Ba3Zn2Sn2Pb2 (Cm)

Ba3Zn2Sn2Pb2 was derived from Ba3Zn2Sn4 (C2/m) by replacing 50% of the Sn by Pb in an ordered pattern.

Method
Structure relaxed by PBEsol in a DFT program. Relaxed separately: the hybrid HSE06, the machine-learned potential PET-OMAD-S and r2SCAN.

Computing times, on virtual CPUs of a shared AMD EPYC server
Method | k-points | One run
PBEsol | 8×8×4 | 2.4 min on 1 CPU
r2SCAN | 8×8×4 | 2.3 min on 1 CPU
HSE06 | 8×8×4 | 3.3 min on 12 CPUs
PET-OMAD-S | n/a | under 1 s on 1 CPU
One run is the wall time to compute the 9-atom cell from scratch, at fixed geometry with those k-points, plus any analysis of its bands, orbitals and charges, which differs between methods.

HSE06 tends to make a metal's bands too wide and its moments too large, so a GGA is often nearer to measurement. The density of states is a broadened average over interpolated bands, and can be 20% or more from the value at the Fermi level itself.

Structure
{"space_group": "Cm (No. 8)", "abc_angstrom": [12.898, 4.758, 9.596], "angles": [90, 97.81, 90], "sites": [["Zn", "2a", 0.6298, 0, 0.3081], ["Zn", "2a", 0.3755, 0, 0.7056], ["Pb", "2a", 0.9369, 0, 0.6151], ["Sn", "2a", 0.0639, 0, 0.378], ["Pb", "2a", 0.697, 0, 0.0505], ["Sn", "2a", 0.2977, 0, 0.9462], ["Ba", "2a", 0.9972, 0, 0.9988], ["Ba", "2a", 0.6595, 0, 0.6701], ["Ba", "2a", 0.3427, 0, 0.3276]]}

Stability
At 0 K, PET-OMAD-S finds no imaginary vibration in a supercell of 36 atoms. Its PBEsol energy of mixing from Ba3Zn2Sn4 and Ba3Zn2Pb4 in the C2/m structure is +6 meV/atom.

Properties
Property | Method and value
Formation energy (eV/atom) | PBEsol gives −0.507, HSE06 gives −0.566, PET-OMAD-S gives −0.477, r2SCAN gives −0.615
Volume per atom (Å³) | PBEsol gives 32.41, HSE06 gives 33.93, PET-OMAD-S gives 32.64, r2SCAN gives 33.82
Bulk modulus (GPa) | PET-OMAD-S gives 32
Density of states within 0.4 eV of E_F (states/eV per atom) | PBEsol gives 0.35, HSE06 gives 0.21, r2SCAN gives 0.28

It has no band gap in PBEsol. It has none in HSE06 either.